Computed properties of Pt2In3Ga (P-4m2)

The starting structure is that of PtIn2 (Fm-3m), with 1/4 of the In replaced by Ga in one ordered arrangement.

How was it computed?
Structure relaxed by PBE in the program GPAW. Relaxed separately: the machine-learned potential MACE-MPA-0 and LDA (VASP).

Computing times, on virtual CPUs of a shared server
Method | k-points | One run
PBE (GPAW) | 9×9×6 | 2.1 min on 2 CPUs
LDA (VASP) | 9×9×6 | not given
r2SCAN+rVV10 (VASP) | 9×9×6 | not given
MACE-MPA-0 | n/a | under 1 s on 1 CPU
One run is the wall time to compute the 6-atom cell from scratch, at fixed geometry with those k-points, plus any analysis of its bands, orbitals and charges, which differs between methods.

The density of states is a broadened average over interpolated bands, and can be 20% or more from the value at the Fermi level itself. The k-mesh alone can make changes of about 3% in the density of states, so its trend here is hardly resolved.

Where are the atoms?
data_Pt2In3Ga
_symmetry_space_group_name_H-M 'P-4m2'
_symmetry_Int_Tables_number 115
_cell_length_a 4.488
_cell_length_b 4.488
_cell_length_c 6.393
_cell_angle_alpha 90
_cell_angle_beta 90
_cell_angle_gamma 90
loop_
_atom_site_label
_atom_site_fract_x
_atom_site_fract_y
_atom_site_fract_z
Ga1 0 0 0
In1 0.5 0.5 0
In2 0.5 0.5 0.5
In3 0 0 0.5
Pt1 0 0.5 0.2375

What does the calculation predict?
Method | Formation energy (eV/atom) | Volume per atom (Å³) | Bulk modulus (GPa) | Density of states at E_F (states/eV per atom)
PBE | −0.476 | 21.46 | n/a | 0.41
MACE-MPA-0 | −0.497 | 21.65 | 84 | n/a
LDA | −0.492 | 20.12 | n/a | 0.38

It has no band gap in PBE.

What is known of its stability?
At 0 K, MACE-MPA-0 finds no imaginary vibration in a supercell of 48 atoms.